Relaxed structures: BAs

In BAs, one B atom in 27 was replaced by Co or Cu. All runs used one cell of 54 atoms, in which the atoms and the lattice relaxed.

Co substituting for B in BAs (F-43m), 1 in 27, spin-polarized, relaxed in r2SCAN:
{"group": "F-43m", "cell": {"a": 14.42}, "sites": [["As", "4d", 0.25, 0.25, 0.75], ["As", "16e", 0.0833, 0.0833, 0.4167], ["As", "16e", 0.0887, 0.0887, 0.0887], ["As", "24g", 0.0832, 0.25, 0.25], ["As", "48h", 0.0832, 0.0832, 0.7501], ["B", "16e", 0.1665, 0.1665, 0.6665], ["B", "16e", 0.1666, 0.1666, 0.3334], ["B", "24f", 0, 0, 0.3333], ["B", "48h", 0.0002, 0.1678, 0.1678], ["Co", "4a", 0, 0, 0]]}

Co substituting for B in BAs (F-43m), 1 in 27, spin-polarized, relaxed in PBEsol (doubtful):
{"group": "F-43m", "cell": {"a": 14.357}, "sites": [["As", "4d", 0.25, 0.25, 0.75], ["As", "16e", 0.0833, 0.0833, 0.4167], ["As", "16e", 0.088, 0.088, 0.088], ["As", "24g", 0.0835, 0.25, 0.25], ["As", "48h", 0.0832, 0.0832, 0.7501], ["B", "16e", 0.1665, 0.1665, 0.6665], ["B", "16e", 0.1666, 0.1666, 0.3334], ["B", "24f", 0, 0, 0.3333], ["B", "48h", 0.0001, 0.1675, 0.8325], ["Co", "4a", 0, 0, 0]]}

Co substituting for B in BAs (F-43m), 1 in 27, spin-polarized, relaxed in r2SCAN+rVV10:
{"group": "F-43m", "cell": {"a": 14.39}, "sites": [["As", "4d", 0.25, 0.25, 0.75], ["As", "16e", 0.0833, 0.0833, 0.4167], ["As", "16e", 0.0887, 0.0887, 0.0887], ["As", "24g", 0.0832, 0.25, 0.25], ["As", "48h", 0.0832, 0.0832, 0.7501], ["B", "16e", 0.1665, 0.1665, 0.6665], ["B", "16e", 0.1666, 0.1666, 0.3334], ["B", "24f", 0, 0, 0.3333], ["B", "48h", 0.0001, 0.1677, 0.1677], ["Co", "4a", 0, 0, 0]]}

Cu substituting for B in BAs (F-43m), 1 in 27, relaxed in r2SCAN:
{"group": "F-43m", "cell": {"a": 14.423}, "sites": [["As", "4d", 0.25, 0.25, 0.75], ["As", "16e", 0.0833, 0.0833, 0.4167], ["As", "16e", 0.0892, 0.0892, 0.0892], ["As", "24g", 0.0832, 0.25, 0.25], ["As", "48h", 0.0831, 0.0831, 0.7502], ["B", "16e", 0.1665, 0.1665, 0.6665], ["B", "16e", 0.1666, 0.1666, 0.3334], ["B", "24f", 0, 0, 0.3333], ["B", "48h", 0.0005, 0.1676, 0.1676], ["Cu", "4a", 0, 0, 0]]}

Cu substituting for B in BAs (F-43m), 1 in 27, relaxed in PBEsol:
{"group": "F-43m", "cell": {"a": 14.373}, "sites": [["As", "4d", 0.25, 0.25, 0.75], ["As", "16e", 0.0833, 0.0833, 0.4167], ["As", "16e", 0.0893, 0.0893, 0.0893], ["As", "24g", 0.0832, 0.25, 0.25], ["As", "48h", 0.0831, 0.0831, 0.7502], ["B", "16e", 0.1665, 0.1665, 0.6665], ["B", "16e", 0.1666, 0.1666, 0.3334], ["B", "24f", 0, 0, 0.3333], ["B", "48h", 0.0004, 0.1676, 0.1676], ["Cu", "4a", 0, 0, 0]]}

Cu substituting for B in BAs (F-43m), 1 in 27, relaxed in r2SCAN+rVV10:
{"group": "F-43m", "cell": {"a": 14.393}, "sites": [["As", "4d", 0.25, 0.25, 0.75], ["As", "16e", 0.0833, 0.0833, 0.4167], ["As", "16e", 0.0891, 0.0891, 0.0891], ["As", "24g", 0.0832, 0.25, 0.25], ["As", "48h", 0.0831, 0.0831, 0.7502], ["B", "16e", 0.1665, 0.1665, 0.6665], ["B", "16e", 0.1666, 0.1666, 0.3334], ["B", "24f", 0, 0, 0.3333], ["B", "48h", 0.0005, 0.1676, 0.1676], ["Cu", "4a", 0, 0, 0]]}
